Triclinic Y2Pt2Ga2Sn from first principles

This crystal was built from Y2Ni2Ga3 (C2/m) by replacing Ni by Pt, then replacing 33.3% of the Ga by Sn in an ordered pattern.

VASP relaxed the cell in r2SCAN, with PBE PAW potentials (Ga_d, Y_sv, Sn_d, Pt), a 450 eV cutoff, Gaussian smearing of 0.1 eV. A copy was also relaxed with PBEsol (VASP) and the machine-learned potential PET-MAD-S 1.6.

Computing times, on virtual CPUs of a shared Intel Xeon server
Method | k-points | One run
r2SCAN (VASP) | 6×5×4 | not given
r2SCAN (GPAW) | 6×5×4 | 10 min on 8 CPUs
PBEsol (VASP) | 6×5×4 | not given
PET-MAD-S 1.6 | n/a | under 1 s on 1 CPU
One run is the wall time to compute the 14-atom cell from scratch, at fixed geometry with those k-points, plus any analysis of its bands, orbitals and charges, which differs between methods.

The density of states is a broadened average over interpolated bands, and can be 20% or more from the value at the Fermi level itself.

The crystal is triclinic (P1). Its primitive cell in fractional coordinates:
a, b, c = 5.602, 7.083, 8.109 Å; α, β, γ = 65.73°, 96.04°, 78.48°
Pt 0.8455 0.4464 0.7871
Pt 0.3558 0.9253 0.2996
Pt 0.143 0.5624 0.2166
Pt 0.634 0.0636 0.7089
Sn 0.0019 0.0017 0.9977
Sn 0.56 0.2258 0.3316
Ga 0.4954 0.5044 0.5068
Ga 0.0491 0.718 0.8343
Ga 0.9666 0.2879 0.159
Ga 0.4479 0.7757 0.6652
Y 0.5831 0.7172 0.061
Y 0.0851 0.2099 0.5684
Y 0.4131 0.2869 0.9253
Y 0.9194 0.7748 0.4385

Property | Method and value
Formation energy (eV/atom) | r2SCAN gives −0.978, PBEsol gives −0.926, PET-MAD-S 1.6 gives −0.983
Volume per atom (Å³) | r2SCAN gives 20.08, PBEsol gives 19.59, PET-MAD-S 1.6 gives 20.07
Bulk modulus (GPa) | PET-MAD-S 1.6 gives 102
Density of states within 0.4 eV of E_F (states/eV per atom) | r2SCAN gives 0.45, PBEsol gives 0.48

It has no band gap in r2SCAN.

At 0 K, PET-MAD-S 1.6 finds no imaginary vibration in a supercell of 28 atoms.